WCrFe (Imma)

The starting structure is a calculated one from the Alexandria database (agm005691748).

Method
Structure relaxed by r2SCAN in the program VASP. Also run on that structure: RPA@r2SCAN (VASP). Relaxed separately: PBEsol (GPAW) and the machine-learned potential PET-OMat-S.

Computing times, on virtual CPUs of a shared AMD EPYC server
Method | k-points | One run
r2SCAN (VASP) | 11×11×11 | not given
r2SCAN (GPAW) | 11×11×11 | 6.8 min on 8 CPUs
PBEsol (GPAW) | 11×11×11 | 2.2 min on 8 CPUs
MS-B86bl (VASP) | 11×11×11 | not given
RPA@r2SCAN (VASP) | n/a | not given
PET-OMat-S | n/a | under 1 s on 1 CPU
One run is the wall time to compute the 6-atom cell from scratch, at fixed geometry with those k-points, plus any analysis of its bands, orbitals and charges, which differs between methods. The RPA's time for a cell covers about twenty starts of its program, on the primitive cell and several k-meshes, which count as one run.

The properties listed below are for a state with no moment on Cr or Fe. The RPA's numerical error is about 5 meV per atom in a crystal with a clear gap and 15 in one without, or at times three times that, so it doesn't resolve smaller differences. Its formation energies count from magnetic elements whose own energies can be 0.1 to 0.2 eV per atom off. The density of states is a broadened average over interpolated bands, and can be 20% or more from the value at the Fermi level itself.

Structure
The crystal is orthorhombic (Imma). Its primitive cell in extended XYZ format, in Å:
6
Lattice="-2.3066 2.4231 3.2967 2.3066 -2.4231 3.2967 2.3066 2.4231 -3.2967" pbc="T T T"
Cr 1.153 -1.212 1.648
Cr 1.153 1.212 -1.648
Fe 0 2.423 0
Fe 0 0 0
W 2.307 1.212 0.805
W 0 1.212 2.492

Properties
Property | Method and value
Formation energy (eV/atom) | r2SCAN gives 0.292, RPA@r2SCAN gives 0.079, PET-OMat-S gives 0.010
Volume per atom (Å³) | r2SCAN gives 12.28, PBEsol gives 12.22, PET-OMat-S gives 12.60
Bulk modulus (GPa) | PET-OMat-S gives 240
Density of states at E_F (states/eV per atom) | r2SCAN gives 1.08, PBEsol gives 1.19

It has no band gap in r2SCAN, and the states at the Fermi level are mainly Fe d, Cr d and W d.

Stability
At 0 K, PET-OMat-S finds no imaginary vibration in a supercell of 48 atoms. In r2SCAN it is unstable against its elements.